Relaxed structures: Ga4Al19InP12Sb12

A second In atom was put on Al sites at different distances from the first, in In-doped GaAl5P3Sb3. All runs used one cell of 48 atoms, in which the atoms and the lattice relaxed.

Ga4Al19InP12Sb12 (Cm), relaxed in HSE06:
{"group": "Cm", "cell": {"a": 11.625, "b": 16.472, "c": 13.667, "beta": 115.13}, "sites": [["Al", "2a", 0.017, 0.5, 0.0107], ["Al", "2a", 0.0198, 0, 0.0143], ["Al", "2a", 0.3482, 0, 0.6696], ["Al", "4b", 0.0184, 0.2494, 0.0128], ["Al", "4b", 0.1536, 0.374, 0.8397], ["Al", "4b", 0.1572, 0.1264, 0.8396], ["Al", "4b", 0.3373, 0.1248, 0.1503], ["Al", "4b", 0.3374, 0.3752, 0.1505], ["Al", "4b", 0.3491, 0.2478, 0.6697], ["Al", "4b", 0.4921, 0.1265, 0.5135], ["Al", "4b", 0.4965, 0.3733, 0.514], ["Ga", "2a", 0.145, 0.5, 0.3125], ["Ga", "2a", 0.1456, 0, 0.317], ["Ga", "4b", 0.1445, 0.2508, 0.314], ["In", "2a", 0.3448, 0.5, 0.6683], ["P", "2a", 0.452, 0, 0.1538], ["P", "2a", 0.4538, 0.5, 0.1569], ["P", "4b", 0.1272, 0.3744, 0.0048], ["P", "4b", 0.1283, 0.1248, 0.004], ["P", "4b", 0.4517, 0.25, 0.1551], ["P", "4b", 0.4616, 0.1238, 0.6754], ["P", "4b", 0.4676, 0.3682, 0.6756], ["Sb", "2a", 0.1129, 0.5, 0.4912], ["Sb", "2a", 0.1252, 0, 0.5016], ["Sb", "2a", 0.294, 0.5, 0.8484], ["Sb", "2a", 0.2947, 0, 0.8389], ["Sb", "4b", 0.1272, 0.251, 0.4998], ["Sb", "4b", 0.2867, 0.1256, 0.3243], ["Sb", "4b", 0.2891, 0.375, 0.3252], ["Sb", "4b", 0.2977, 0.2509, 0.8402]]}

Ga4Al19InP12Sb12 (Cm), relaxed in PBEsol:
{"group": "Cm", "cell": {"a": 11.594, "b": 16.439, "c": 13.638, "beta": 115.12}, "sites": [["Al", "2a", 0.0176, 0.5, 0.011], ["Al", "2a", 0.0207, 0, 0.0147], ["Al", "2a", 0.348, 0, 0.6692], ["Al", "4b", 0.0191, 0.2493, 0.0133], ["Al", "4b", 0.1535, 0.3739, 0.8401], ["Al", "4b", 0.1572, 0.1263, 0.8399], ["Al", "4b", 0.3377, 0.1248, 0.1503], ["Al", "4b", 0.3378, 0.3753, 0.1504], ["Al", "4b", 0.349, 0.2479, 0.6694], ["Al", "4b", 0.4918, 0.1267, 0.5139], ["Al", "4b", 0.4963, 0.3733, 0.5143], ["Ga", "2a", 0.1449, 0.5, 0.3118], ["Ga", "2a", 0.1453, 0, 0.3165], ["Ga", "4b", 0.1441, 0.2508, 0.3132], ["In", "2a", 0.3441, 0.5, 0.6679], ["P", "2a", 0.4521, 0, 0.1538], ["P", "2a", 0.4539, 0.5, 0.1569], ["P", "4b", 0.1273, 0.3744, 0.0052], ["P", "4b", 0.1285, 0.1248, 0.0043], ["P", "4b", 0.4514, 0.25, 0.155], ["P", "4b", 0.4617, 0.1238, 0.6759], ["P", "4b", 0.4675, 0.3684, 0.676], ["Sb", "2a", 0.1123, 0.5, 0.4902], ["Sb", "2a", 0.1249, 0, 0.5008], ["Sb", "2a", 0.2943, 0.5, 0.8488], ["Sb", "2a", 0.295, 0, 0.839], ["Sb", "4b", 0.1272, 0.251, 0.499], ["Sb", "4b", 0.2865, 0.1256, 0.3242], ["Sb", "4b", 0.2889, 0.375, 0.3251], ["Sb", "4b", 0.2979, 0.2509, 0.8403]]}

Ga4Al19InP12Sb12 (Cm), relaxed in r2SCAN:
{"group": "Cm", "cell": {"a": 11.632, "b": 16.484, "c": 13.678, "beta": 115.13}, "sites": [["Al", "2a", 0.017, 0.5, 0.0109], ["Al", "2a", 0.02, 0, 0.0144], ["Al", "2a", 0.3482, 0, 0.6695], ["Al", "4b", 0.0185, 0.2494, 0.013], ["Al", "4b", 0.1536, 0.374, 0.8397], ["Al", "4b", 0.1571, 0.1264, 0.8396], ["Al", "4b", 0.3374, 0.1248, 0.1504], ["Al", "4b", 0.3376, 0.3752, 0.1507], ["Al", "4b", 0.3492, 0.2478, 0.6696], ["Al", "4b", 0.492, 0.1265, 0.5135], ["Al", "4b", 0.4964, 0.3733, 0.514], ["Ga", "2a", 0.1449, 0.5, 0.3122], ["Ga", "2a", 0.1455, 0, 0.3169], ["Ga", "4b", 0.1444, 0.2507, 0.3139], ["In", "2a", 0.3446, 0.5, 0.668], ["P", "2a", 0.4522, 0, 0.154], ["P", "2a", 0.454, 0.5, 0.1571], ["P", "4b", 0.1274, 0.3744, 0.0049], ["P", "4b", 0.1285, 0.1248, 0.0041], ["P", "4b", 0.4519, 0.25, 0.1553], ["P", "4b", 0.4617, 0.1238, 0.6754], ["P", "4b", 0.4678, 0.368, 0.6756], ["Sb", "2a", 0.1126, 0.5, 0.4907], ["Sb", "2a", 0.1251, 0, 0.5013], ["Sb", "2a", 0.294, 0.5, 0.8484], ["Sb", "2a", 0.2947, 0, 0.8388], ["Sb", "4b", 0.1272, 0.251, 0.4996], ["Sb", "4b", 0.2863, 0.1256, 0.3243], ["Sb", "4b", 0.2887, 0.375, 0.3252], ["Sb", "4b", 0.2977, 0.2509, 0.8401]]}

Ga2Al9InP6Sb6 (P1), close pair, relaxed in HSE06:
48
Lattice="-5.825 8.2533 0.0001 -5.8257 -8.2538 0.0014 -5.827 -0.0013 12.4159" pbc="T T T"
Sb -10.115 -0.008 1.867
Sb -4.379 -4.131 1.968
Al -8.547 -2.092 1.978
Al -2.764 -2.072 1.979
Sb -4.373 0.008 2.005
Al -8.546 2.08 2
Al -2.758 2.088 1.957
Sb -4.4 4.136 1.988
P -7.257 -6.08 3.919
P -7.282 -2.057 4.02
P -7.271 2.043 4.036
P -7.353 6.089 4.018
Al -5.968 -4.081 4.074
In -11.747 -0.017 4.096
Al -6.003 -0.012 4.089
Al -6.014 4.102 4.087
Al -8.571 -2.068 6.037
Al -8.568 2.088 6.04
Al -8.62 6.14 6.031
In -8.621 -6.164 6.051
Sb -10.303 -4.01 6.219
Sb -4.444 -0.098 6.2
Sb -10.229 4.095 6.208
Sb -10.109 0.013 6.318
Sb -13.145 -2.051 8.387
Sb -7.299 -2.091 8.398
Sb -7.281 2.073 8.385
Ga -11.533 -4.103 8.538
Ga -5.706 -0.016 8.502
Sb -13.063 2.06 8.485
Ga -11.484 4.132 8.531
Ga -11.5 -0.022 8.552
P -10.191 -4.131 10.493
P -16.03 0.001 10.472
P -10.184 -0.012 10.52
Al -8.88 2.06 10.539
P -10.174 4.135 10.503
Al -14.706 -2.051 10.561
Al -8.88 -2.073 10.564
Al -14.709 2.058 10.581
Al -5.972 0.001 12.237
Al -11.79 -4.14 12.255
Al -11.782 0 12.289
P -7.296 2.059 12.342
Al -11.787 4.135 12.262
P -13.098 -2.075 12.357
P -7.289 -2.06 12.366
P -13.104 2.072 12.378

Ga2Al9InP6Sb6 (P1), close pair, relaxed in PBEsol:
48
Lattice="-5.8097 8.2356 0.001 -5.8102 -8.236 0.0014 -5.8126 -0.0005 12.3877" pbc="T T T"
Sb -10.09 -0.008 1.858
Sb -4.37 -4.122 1.961
Al -8.522 -2.09 1.968
Al -2.755 -2.066 1.968
Sb -4.364 0.009 1.999
Al -8.52 2.077 1.992
Al -2.748 2.082 1.95
Sb -4.39 4.127 1.982
P -7.234 -6.071 3.91
P -7.262 -2.053 4.005
P -7.25 2.039 4.022
P -7.33 6.08 4.004
Al -5.953 -4.072 4.07
In -11.709 -0.018 4.094
Al -5.988 -0.012 4.083
Al -6 4.094 4.081
In -8.599 -6.148 6.032
Al -8.542 -2.066 6.019
Al -8.54 2.088 6.023
Al -8.592 6.127 6.014
Sb -10.283 -3.998 6.216
Sb -4.434 -0.098 6.196
Sb -10.207 4.089 6.206
Sb -10.08 0.013 6.318
Sb -7.278 -2.086 8.379
Sb -13.11 -2.046 8.37
Sb -7.26 2.069 8.367
Ga -11.503 -4.093 8.53
Ga -11.471 -0.022 8.54
Ga -5.691 -0.016 8.489
Sb -13.029 2.057 8.464
Ga -11.454 4.123 8.522
P -15.989 0.003 10.449
P -10.162 -4.122 10.471
Al -8.862 -2.067 10.54
Al -14.672 -2.044 10.54
P -10.159 -0.011 10.497
Al -8.863 2.055 10.515
P -10.145 4.127 10.481
Al -14.676 2.053 10.558
Al -11.765 -4.132 12.223
Al -5.965 0.002 12.204
Al -11.762 4.126 12.23
P -13.061 -2.07 12.324
P -7.269 -2.055 12.333
Al -11.758 0.001 12.258
P -13.069 2.068 12.344
P -7.278 2.055 12.31

Ga2Al9InP6Sb6 (P1), close pair, relaxed in r2SCAN:
48
Lattice="-5.8286 8.2589 0.0004 -5.8297 -8.2596 0.0019 -5.8316 -0.0015 12.4263" pbc="T T T"
Sb -10.123 -0.008 1.87
Sb -4.383 -4.134 1.97
Al -8.553 -2.093 1.98
Al -2.765 -2.074 1.98
Sb -4.376 0.008 2.008
Al -8.552 2.081 2.002
Al -2.759 2.089 1.957
Sb -4.403 4.139 1.99
P -7.262 -6.081 3.92
P -7.288 -2.057 4.023
P -7.278 2.044 4.039
P -7.36 6.09 4.022
Al -5.973 -4.083 4.079
In -11.755 -0.017 4.105
Al -6.008 -0.012 4.094
Al -6.019 4.104 4.092
Al -8.576 -2.071 6.042
Al -8.573 2.089 6.046
Al -8.626 6.145 6.036
In -8.624 -6.17 6.057
Sb -10.311 -4.014 6.227
Sb -4.449 -0.099 6.209
Sb -10.236 4.098 6.217
Sb -10.116 0.012 6.331
Sb -13.15 -2.053 8.395
Sb -7.299 -2.092 8.405
Sb -7.282 2.074 8.392
Ga -11.54 -4.106 8.546
Ga -5.709 -0.016 8.511
Sb -13.067 2.062 8.493
Ga -11.491 4.134 8.54
Ga -11.507 -0.022 8.563
P -10.199 -4.134 10.5
P -16.042 0.001 10.479
P -10.193 -0.012 10.528
Al -8.886 2.061 10.546
P -10.183 4.138 10.51
Al -14.716 -2.053 10.569
Al -8.887 -2.074 10.571
Al -14.72 2.06 10.588
Al -5.977 0.001 12.245
Al -11.798 -4.143 12.264
Al -11.791 -0.001 12.298
Al -11.795 4.137 12.271
P -13.108 -2.077 12.367
P -7.296 -2.062 12.375
P -13.114 2.073 12.387
P -7.303 2.061 12.351

Ga2Al9InP6Sb6 (P1), middle pair, relaxed in HSE06:
48
Lattice="-5.8276 8.2541 -0.0024 -5.8269 -8.2536 -0.0029 -5.8216 0.0006 12.4135" pbc="T T T"
Sb -10.219 -0.102 1.878
Sb -4.485 -4.035 1.981
Al -8.551 -2.103 1.985
Al -2.767 -2.063 1.99
Sb -4.379 0.015 1.996
In -8.572 2.086 1.999
Al -2.766 2.087 1.99
Sb -4.406 4.127 1.979
P -7.341 -6.077 4.02
P -7.286 -2.029 4.036
P -7.354 6.062 4.032
Al -6.018 -4.077 4.118
In -11.802 -0.012 4.135
Al -5.955 -0.014 4.124
P -7.19 2.044 4.148
Al -5.966 4.105 4.122
Al -8.616 -6.162 6.018
Al -8.611 6.149 6.043
Al -8.564 -2.072 6.051
Al -8.56 2.089 6.082
Sb -10.202 -4.099 6.221
Sb -4.339 -0.011 6.202
Sb -10.224 4.107 6.205
Sb -10.109 0.007 6.313
Sb -13.119 2.063 8.345
Sb -13.114 -2.063 8.374
Sb -7.265 -2.073 8.388
Sb -7.268 2.073 8.412
Ga -11.501 -4.115 8.514
Ga -11.517 0.002 8.528
Ga -5.67 0.001 8.48
Ga -11.502 4.113 8.507
P -10.185 -4.131 10.485
Al -8.877 -2.072 10.535
Al -14.704 -2.048 10.529
P -16.026 0.006 10.459
P -10.179 -0.009 10.487
Al -14.699 2.061 10.501
P -10.169 4.136 10.47
Al -8.876 2.061 10.554
Al -11.811 -4.126 12.23
Al -5.992 -0.011 12.215
P -13.042 2.072 12.234
Al -11.77 4.143 12.227
P -13.117 -2.06 12.341
Al -11.765 -0.005 12.254
P -7.307 -2.073 12.354
P -7.299 2.061 12.366

Ga2Al9InP6Sb6 (P1), middle pair, relaxed in PBEsol:
48
Lattice="-5.8117 8.2366 -0.0022 -5.8115 -8.2364 -0.0019 -5.8072 -0.0001 12.3858" pbc="T T T"
Sb -10.193 -0.104 1.87
Sb -4.475 -4.024 1.975
Al -8.524 -2.101 1.977
Al -2.755 -2.057 1.981
Sb -4.369 0.015 1.99
In -8.55 2.083 1.99
Al -2.756 2.082 1.981
Sb -4.396 4.119 1.972
P -7.318 -6.068 4.007
P -7.265 -2.025 4.023
P -7.331 6.051 4.019
Al -6.003 -4.07 4.114
In -11.765 -0.013 4.132
Al -5.939 -0.015 4.118
P -7.169 2.039 4.13
Al -5.95 4.097 4.115
Al -8.589 -6.15 6.002
Al -8.537 -2.07 6.035
Al -8.584 6.135 6.028
Al -8.534 2.088 6.062
Sb -10.18 -4.092 6.218
Sb -4.33 -0.011 6.198
Sb -10.202 4.098 6.202
Sb -10.082 0.007 6.313
Sb -13.084 2.059 8.329
Sb -13.077 -2.06 8.358
Sb -7.243 -2.069 8.372
Sb -7.249 2.068 8.394
Ga -11.471 -4.108 8.506
Ga -11.489 0.002 8.518
Ga -5.655 0.001 8.467
Ga -11.471 4.103 8.499
P -15.985 0.005 10.437
P -10.14 4.127 10.448
P -10.156 -4.124 10.463
Al -8.859 -2.068 10.512
Al -14.671 -2.043 10.508
P -10.153 -0.01 10.464
Al -14.666 2.054 10.48
Al -8.859 2.055 10.531
Al -11.786 -4.119 12.198
Al -11.741 -0.006 12.225
Al -5.985 -0.01 12.181
P -13.008 2.067 12.204
Al -11.745 4.134 12.196
P -13.081 -2.057 12.31
P -7.288 -2.069 12.322
P -7.28 2.056 12.334

Ga2Al9InP6Sb6 (P1), middle pair, relaxed in r2SCAN:
48
Lattice="-5.8314 8.2601 -0.002 -5.8306 -8.2595 -0.0025 -5.8263 0.0006 12.4235" pbc="T T T"
Sb -10.227 -0.103 1.88
Sb -4.489 -4.036 1.983
Al -8.557 -2.104 1.987
Al -2.767 -2.064 1.991
Sb -4.383 0.015 1.999
In -8.578 2.088 2.001
Al -2.767 2.088 1.992
Sb -4.41 4.13 1.981
P -7.349 -6.078 4.024
P -7.292 -2.03 4.04
P -7.36 6.064 4.036
Al -6.023 -4.079 4.123
In -11.81 -0.011 4.143
Al -5.96 -0.014 4.129
Al -5.971 4.107 4.126
P -7.195 2.045 4.154
Al -8.621 -6.167 6.024
Al -8.616 6.154 6.048
Al -8.57 -2.073 6.056
Al -8.566 2.091 6.088
Sb -10.209 -4.102 6.229
Sb -4.343 -0.011 6.21
Sb -10.232 4.11 6.213
Sb -10.115 0.007 6.326
Sb -13.119 -2.065 8.381
Sb -7.266 -2.074 8.395
Sb -13.124 2.065 8.354
Sb -7.269 2.075 8.419
Ga -11.509 -4.118 8.523
Ga -11.525 0.002 8.538
Ga -5.673 0.001 8.488
Ga -11.51 4.117 8.515
P -10.194 -4.134 10.491
Al -8.884 -2.074 10.543
Al -14.715 -2.05 10.537
P -16.039 0.006 10.466
P -10.188 -0.009 10.493
Al -14.711 2.062 10.509
P -10.178 4.139 10.476
Al -8.883 2.063 10.56
Al -11.82 -4.129 12.239
Al -5.998 -0.01 12.223
P -13.051 2.073 12.241
Al -11.779 4.145 12.235
Al -11.774 -0.005 12.262
P -13.127 -2.062 12.351
P -7.314 -2.074 12.362
P -7.306 2.062 12.375

Ga2Al9InP6Sb6 (Pm), far pair, relaxed in HSE06:
{"group": "Pm", "cell": {"a": 5.827, "b": 8.263, "c": 12.405, "beta": 90.06}, "sites": [["Al", "1a", 0.9757, 0, 0.0131], ["Al", "1b", 0.9695, 0.5, 0.6698], ["Al", "1b", 0.9762, 0.5, 0.0138], ["Al", "2c", 0.476, 0.2493, 0.1504], ["Al", "2c", 0.5249, 0.2561, 0.5127], ["Al", "2c", 0.5283, 0.2547, 0.8409], ["Ga", "1a", 0.0236, 0, 0.3142], ["Ga", "1b", 0.0253, 0.5, 0.3128], ["In", "1a", 0.9789, 0, 0.6683], ["P", "1a", 0.2493, 0, 0.1554], ["P", "1b", 0.2535, 0.5, 0.1549], ["P", "2c", 0.7393, 0.261, 0.6757], ["P", "2c", 0.7496, 0.2508, 0.0049], ["Sb", "1a", 0.2615, 0, 0.8476], ["Sb", "1a", 0.267, 0, 0.4923], ["Sb", "1b", 0.2414, 0.5, 0.4992], ["Sb", "1b", 0.2416, 0.5, 0.8408], ["Sb", "2c", 0.7501, 0.2512, 0.3243]]}

Ga2Al9InP6Sb6 (Pm), far pair, relaxed in PBEsol:
{"group": "Pm", "cell": {"a": 5.811, "b": 8.244, "c": 12.378, "beta": 90.05}, "sites": [["Al", "1a", 0.9742, 0, 0.0134], ["Al", "1b", 0.9694, 0.5, 0.6696], ["Al", "1b", 0.9754, 0.5, 0.0143], ["Al", "2c", 0.4751, 0.249, 0.1504], ["Al", "2c", 0.5257, 0.2565, 0.513], ["Al", "2c", 0.5287, 0.2548, 0.8413], ["Ga", "1a", 0.0233, 0, 0.3137], ["Ga", "1b", 0.0255, 0.5, 0.3118], ["In", "1a", 0.98, 0, 0.6678], ["P", "1a", 0.2489, 0, 0.1554], ["P", "1b", 0.2543, 0.5, 0.1548], ["P", "2c", 0.7398, 0.2606, 0.6761], ["P", "2c", 0.7498, 0.2508, 0.0053], ["Sb", "1a", 0.2612, 0, 0.848], ["Sb", "1a", 0.2675, 0, 0.4913], ["Sb", "1b", 0.2402, 0.5, 0.4983], ["Sb", "1b", 0.2412, 0.5, 0.8409], ["Sb", "2c", 0.7504, 0.2512, 0.3242]]}

Ga2Al9InP6Sb6 (Pm), far pair, relaxed in r2SCAN:
{"group": "Pm", "cell": {"a": 5.83, "b": 8.269, "c": 12.415, "beta": 90.05}, "sites": [["Al", "1a", 0.9756, 0, 0.0132], ["Al", "1b", 0.9693, 0.5, 0.6697], ["Al", "1b", 0.9762, 0.5, 0.0139], ["Al", "2c", 0.4759, 0.2493, 0.1506], ["Al", "2c", 0.525, 0.2561, 0.5127], ["Al", "2c", 0.5284, 0.2547, 0.8409], ["Ga", "1a", 0.0236, 0, 0.3139], ["Ga", "1b", 0.0255, 0.5, 0.3127], ["In", "1a", 0.9789, 0, 0.668], ["P", "1a", 0.2491, 0, 0.1556], ["P", "1b", 0.2533, 0.5, 0.1552], ["P", "2c", 0.7389, 0.2613, 0.6757], ["P", "2c", 0.7494, 0.2508, 0.005], ["Sb", "1a", 0.2614, 0, 0.8476], ["Sb", "1a", 0.2671, 0, 0.4918], ["Sb", "1b", 0.2413, 0.5, 0.4989], ["Sb", "1b", 0.2416, 0.5, 0.8408], ["Sb", "2c", 0.7509, 0.2512, 0.3244]]}
